Crystal record: Gd4Mn2P5 (P-3m1)

The starting structure is that of Pr4Mn2As5 (P-3m1), with Pr replaced by Gd, and As replaced by P.

VASP relaxed the atoms and the lattice in PBE+U, with PBE PAW potentials (P, Mn_pv, Gd), a 520 eV cutoff, Gaussian smearing of 0.1 eV, U = 6 eV on Gd f and 8×8×2 k-points along the computed cell's own vectors. The spins are collinear and spin–orbit coupling is left out, so no moment has an orbital part. An atom's moment is the part within a sphere round it, so the atoms' moments needn't add up to the cell's. In a test, such moments on V to Ni lay typically 0.2 to 0.4 μB from measured ordered moments. In a test, a search of spin orders like the one below ended with antiparallel spins for three in four known antiferromagnets, and with parallel ones for seven in eight ferromagnets.

Computing times, on virtual CPUs of a shared server
Method | k-points | Work | Runs | Total CPU time
PBE+U (VASP) | 8×8×2 | 1 cell of 11 atoms, relaxed | 8 | 24 h
A total includes any relaxation, mostly from another method's geometry, and further runs for band edges, spin states, other properties or references, whose cells and meshes can differ.

The PBE+U formation energy is against the pure elements, each relaxed by the same method, and has no fitted corrections. In a test on known compounds, such values lay typically 0.05 eV per atom from measured enthalpies, and over 0.18 in one case of ten. It doesn't show whether the crystal is stable against other compounds.

The crystal is trigonal (P-3m1). Its 11-atom cell in extended XYZ format, in Å:
11
Lattice="3.9579 0 0 -1.9789 3.4276 0 0 0 16.6625" pbc="T T T"
P 1.979 1.143 9.807
P 0 2.285 6.855
P 1.979 1.143 3.388
P 0 2.285 13.274
P 0 0 0
Mn 1.979 1.143 7.526
Mn 0 2.285 9.137
Gd 1.979 1.143 14.977
Gd 0 2.285 1.686
Gd 0 0 11.629
Gd 0 0 5.033

Spin moments in μB, in the same order of atoms:
PBE+U: −0.11 −0.11 −0.06 −0.06 −0.06 2.43 2.43 6.87 6.87 6.90 6.90

Net spin moment of the 11-atom cell: PBE+U gives 33.24 μB
Formation energy: PBE+U gives −1.216 eV/atom
Volume: PBE+U gives 20.55 Å³ per atom

In PBE+U the state given has parallel spins, and no gap or one of under 0.1 eV. Its spins started with sizes of 4 μB on Mn and 7 μB on Gd. The crystal was first relaxed from a start with the spin of Gd opposed to those of the 3d metals, and one other pattern of signs was then tried at that geometry. That lay 3 meV per atom of Gd or Mn below the first state, so it was relaxed in its turn and is the one given. The first had antiparallel spins that don't cancel, with a net moment of 23.20 μB for this cell. So small a difference leaves the true order open. The relaxation kept the symmetry of the atoms and their starting spins. Any distortions of under 0.02 Å were then averaged out.